Relaxed structures: LiLa2FeO6

In LiLa2FeO6, one Li atom in 4 was replaced by Si, Cd or Au. All runs used one cell of 40 atoms, in which the atoms and the lattice relaxed.

Si substituting for Li in LiLa2FeO6 (R-3), 1 in 4, spin-polarized, not the ground state, relaxed in r2SCAN:
{"group": "R-3", "cell": {"a": 10.936, "c": 13.149}, "sites": [["Fe", "3b", 0, 0, 0.5], ["Fe", "9d", 0, 0.5, 0.5], ["La", "6c", 0, 0, 0.2473], ["La", "18f", 0.0086, 0.5088, 0.2509], ["Li", "9e", 0, 0.5, 0], ["O", "18f", 0.006, 0.7756, 0.7578], ["O", "18f", 0.0159, 0.2803, 0.7478], ["O", "18f", 0.0347, 0.1485, 0.9217], ["O", "18f", 0.0635, 0.9054, 0.4202], ["Si", "3a", 0, 0, 0]]}

Si substituting for Li in LiLa2FeO6 (R-3), 1 in 4, spin-polarized, not the ground state, relaxed in PBEsol:
{"group": "R-3", "cell": {"a": 10.876, "c": 13.042}, "sites": [["Fe", "3b", 0, 0, 0.5], ["Fe", "9d", 0, 0.5, 0.5], ["La", "6c", 0, 0, 0.246], ["La", "18f", 0.0109, 0.5114, 0.2513], ["Li", "9e", 0, 0.5, 0], ["O", "18f", 0.0043, 0.7753, 0.759], ["O", "18f", 0.0175, 0.2812, 0.7456], ["O", "18f", 0.0307, 0.1479, 0.9211], ["O", "18f", 0.0656, 0.9065, 0.4199], ["Si", "3a", 0, 0, 0]]}

Si substituting for Li in LiLa2FeO6 (R-3), 1 in 4, spin-polarized, not the ground state, relaxed in r2SCAN+rVV10:
{"group": "R-3", "cell": {"a": 10.885, "c": 13.11}, "sites": [["Fe", "3b", 0, 0, 0.5], ["Fe", "9d", 0, 0.5, 0.5], ["La", "6c", 0, 0, 0.2477], ["La", "18f", 0.0085, 0.5085, 0.2507], ["Li", "9e", 0, 0.5, 0], ["O", "18f", 0.0052, 0.774, 0.7577], ["O", "18f", 0.0151, 0.2786, 0.7477], ["O", "18f", 0.0366, 0.1493, 0.9217], ["O", "18f", 0.0651, 0.9065, 0.4201], ["Si", "3a", 0, 0, 0]]}

Cd substituting for Li in LiLa2FeO6 (R-3), 1 in 4, spin-polarized, not the ground state, relaxed in r2SCAN:
{"group": "R-3", "cell": {"a": 11.052, "c": 13.223}, "sites": [["Cd", "3a", 0, 0, 0], ["Fe", "3b", 0, 0, 0.5], ["Fe", "9d", 0, 0.5, 0.5], ["La", "6c", 0, 0, 0.2504], ["La", "18f", 0.015, 0.5136, 0.2514], ["Li", "9e", 0, 0.5, 0], ["O", "18f", 0.0025, 0.7808, 0.7624], ["O", "18f", 0.0225, 0.2881, 0.7421], ["O", "18f", 0.0443, 0.1817, 0.9096], ["O", "18f", 0.0668, 0.9089, 0.4197]]}

Cd substituting for Li in LiLa2FeO6 (R-3), 1 in 4, spin-polarized, not the ground state, relaxed in PBEsol:
{"group": "R-3", "cell": {"a": 10.981, "c": 13.107}, "sites": [["Cd", "3a", 0, 0, 0], ["Fe", "3b", 0, 0, 0.5], ["Fe", "9d", 0, 0.5, 0.5], ["La", "6c", 0, 0, 0.2499], ["La", "18f", 0.0159, 0.5155, 0.2516], ["Li", "9e", 0, 0.5, 0], ["O", "18f", 0.0011, 0.7804, 0.7635], ["O", "18f", 0.0233, 0.2883, 0.7402], ["O", "18f", 0.0417, 0.1815, 0.9095], ["O", "18f", 0.068, 0.9093, 0.4195]]}

Cd substituting for Li in LiLa2FeO6 (R-3), 1 in 4, spin-polarized, not the ground state, relaxed in r2SCAN+rVV10:
{"group": "R-3", "cell": {"a": 11.008, "c": 13.173}, "sites": [["Cd", "3a", 0, 0, 0], ["Fe", "3b", 0, 0, 0.5], ["Fe", "9d", 0, 0.5, 0.5], ["La", "6c", 0, 0, 0.2507], ["La", "18f", 0.0148, 0.5134, 0.251], ["Li", "9e", 0, 0.5, 0], ["O", "18f", 0.0016, 0.7796, 0.7627], ["O", "18f", 0.0213, 0.2863, 0.7423], ["O", "18f", 0.0454, 0.1819, 0.9102], ["O", "18f", 0.0678, 0.9095, 0.4195]]}

Au substituting for Li in LiLa2FeO6 (R-3), 1 in 4, spin-polarized, not the ground state, relaxed in r2SCAN:
{"group": "R-3", "cell": {"a": 11.107, "c": 13.212}, "sites": [["Au", "3a", 0, 0, 0], ["Fe", "3b", 0, 0, 0.5], ["Fe", "9d", 0, 0.5, 0.5], ["La", "6c", 0, 0, 0.2512], ["La", "18f", 0.0201, 0.5199, 0.2507], ["Li", "9e", 0, 0.5, 0], ["O", "18f", 0.0059, 0.7791, 0.7604], ["O", "18f", 0.0237, 0.2874, 0.7431], ["O", "18f", 0.026, 0.1584, 0.9126], ["O", "18f", 0.0677, 0.9077, 0.4201]]}

Au substituting for Li in LiLa2FeO6 (R-3), 1 in 4, spin-polarized, not the ground state, relaxed in PBEsol:
{"group": "R-3", "cell": {"a": 10.977, "c": 13.091}, "sites": [["Au", "3a", 0, 0, 0], ["Fe", "3b", 0, 0, 0.5], ["Fe", "9d", 0, 0.5, 0.5], ["La", "6c", 0, 0, 0.249], ["La", "18f", 0.0174, 0.5177, 0.2518], ["Li", "9e", 0, 0.5, 0], ["O", "18f", 0.0019, 0.7796, 0.7624], ["O", "18f", 0.0227, 0.2871, 0.7404], ["O", "18f", 0.0388, 0.1764, 0.9105], ["O", "18f", 0.0681, 0.9093, 0.4194]]}

Au substituting for Li in LiLa2FeO6 (R-3), 1 in 4, spin-polarized, not the ground state, relaxed in r2SCAN+rVV10:
{"group": "R-3", "cell": {"a": 11.058, "c": 13.167}, "sites": [["Au", "3a", 0, 0, 0], ["Fe", "3b", 0, 0, 0.5], ["Fe", "9d", 0, 0.5, 0.5], ["La", "6c", 0, 0, 0.2514], ["La", "18f", 0.0196, 0.5193, 0.2505], ["Li", "9e", 0, 0.5, 0], ["O", "18f", 0.0048, 0.7779, 0.7606], ["O", "18f", 0.0226, 0.2857, 0.7431], ["O", "18f", 0.0277, 0.1598, 0.913], ["O", "18f", 0.0685, 0.9084, 0.42]]}
